Computed properties of V3Mn2Co (P4/mmm)

The starting structure is a calculated one from the Alexandria database (agm003439641).

Our DFT code relaxed the cell in PBEsol, with our DFT code's soft PAW datasets, plane waves to 420 eV, Gaussian smearing of 0.1 eV. A copy was also relaxed with the machine-learned potential SevenNet-0.

Computing times, on virtual CPUs of a shared AMD EPYC server
Method | k-points | One run
PBEsol (our DFT code) | 13×13×4 | 52 s on 1 CPU
r2SCAN (VASP) | 13×13×4 | not given
SevenNet-0 | n/a | under 1 s on 1 CPU
PBEsol+DMFT (w2dynamics) | 12×12×4 | not given
One run is the wall time to compute the 6-atom cell from scratch, at fixed geometry with those k-points, plus any analysis of its bands, orbitals and charges, which differs between methods. DMFT's k-points and times are for primitive cells, which can have fewer atoms, and one run covers its bands and all the iterations of its loop.

The formation energy's elemental references include antiferromagnetic fcc Mn. The density of states is a broadened average over interpolated bands, and can be 20% or more from the value at the Fermi level itself. Bulk V3Mn2Co was computed with parallel spins. At its relaxed geometry under PBEsol, the lower of two antiparallel starts ends within 15 meV per magnetic atom, so the true order is left open.

The crystal is tetragonal (P4/mmm). Its primitive cell in extended XYZ format, in Å:
6
Lattice="2.8474 0 0 0 2.8474 0 0 0 8.4975" pbc="T T T"
V 0 0 0
V 0 0 2.796
V 0 0 5.701
Mn 1.424 1.424 1.423
Mn 1.424 1.424 7.074
Co 1.424 1.424 4.249

At 0 K, PBEsol finds no imaginary vibration at the zone centre.

Property | Method and value
Formation energy (eV/atom) | PBEsol gives −0.244, SevenNet-0 gives −0.231
Spin moment per atom (μB) | PBEsol gives 0.25
Volume per atom (Å³) | PBEsol gives 11.48, SevenNet-0 gives 12.00
Bulk modulus (GPa) | PBEsol gives 251, SevenNet-0 gives 206
Density of states at E_F (states/eV per atom) | PBEsol gives 0.71
Shear modulus (GPa) | PBEsol gives 105, SevenNet-0 gives 34
Debye temperature from elasticity (K) | PBEsol gives 543, SevenNet-0 gives 317
Highest phonon at Γ (cm⁻¹) | PBEsol gives 335, SevenNet-0 gives 267

It has no band gap in PBEsol. The hybrid HSE06 in our DFT code has no result, as its electronic state failed the program's own checks. Dynamical mean-field theory (PBEsol+DMFT in w2dynamics; U = 7.3 eV and J = 0.88 eV on Co d; U = 6 eV and J = 0.76 eV on Mn d; U = 4.9 eV and J = 0.64 eV on V d) describes the paramagnet at 600 K. Such results depend on U and J. The paramagnet is a metal whose quasiparticles are damped, so its mass enhancement is rough. It has a mass enhancement of 1.7 and no large unscreened d moment.